Relaxed structures: TiN

Films of TiN with (11-20) faces were cut to different thicknesses. Each has the bulk's composition, and bare surfaces. The in-plane lattice was held at the bulk's, and all atoms relaxed.

The (11-20) surface of TiN (P-6m2), 5.7 Å film, spin-polarized, relaxed in PBEsol (Quantum ESPRESSO):
8
Lattice="4.9722 0 0 0 2.6747 0 0 0 17.3081" pbc="T T F"
Ti 2.647 1.337 6.615
N 4.015 0 6.744
N 1.642 0 7.851
Ti 4.956 1.337 7.928
Ti 2.47 1.337 9.38
N 4.128 0 9.457
N 1.529 0 10.564
Ti 0.161 1.337 10.693

The (11-20) surface of TiN (P-6m2), 7.2 Å film, spin-polarized, relaxed in PBEsol (Quantum ESPRESSO):
10
Lattice="4.9722 0 0 0 2.6747 0 0 0 18.7441" pbc="T T F"
Ti 2.644 1.337 6.631
N 4.014 0 6.7
N 1.641 0 7.883
Ti 4.943 1.337 7.912
N 4.157 0 9.372
Ti 2.508 1.337 9.372
Ti 4.943 1.337 10.833
N 1.641 0 10.862
N 4.014 0 12.044
Ti 2.644 1.337 12.114

The (11-20) surface of TiN (P-6m2), 8.6 Å film, spin-polarized, relaxed in PBEsol (Quantum ESPRESSO):
12
Lattice="4.9722 0 0 0 2.6747 0 0 0 20.1802" pbc="T T F"
Ti 2.652 1.337 6.644
N 4.018 0 6.709
N 1.638 0 7.874
Ti 4.934 1.337 7.928
N 4.145 0 9.402
Ti 2.502 1.337 9.352
N 1.659 0 10.778
Ti 0.016 1.337 10.828
N 4.124 0 12.306
Ti 2.448 1.337 12.253
N 1.532 0 13.471
Ti 0.166 1.337 13.536

The (11-20) surface of TiN (P-6m2), 10.1 Å film, spin-polarized, relaxed in PBEsol (Quantum ESPRESSO):
14
Lattice="4.9722 0 0 0 2.6747 0 0 0 21.6162" pbc="T T F"
Ti 2.645 1.337 6.638
N 4.014 0 6.709
N 1.639 0 7.88
Ti 4.937 1.337 7.92
N 4.15 0 9.391
Ti 2.503 1.337 9.367
N 1.654 0 10.808
Ti 0.005 1.337 10.808
N 4.15 0 12.225
Ti 2.503 1.337 12.249
N 1.639 0 13.736
Ti 4.937 1.337 13.696
N 4.014 0 14.908
Ti 2.645 1.337 14.978
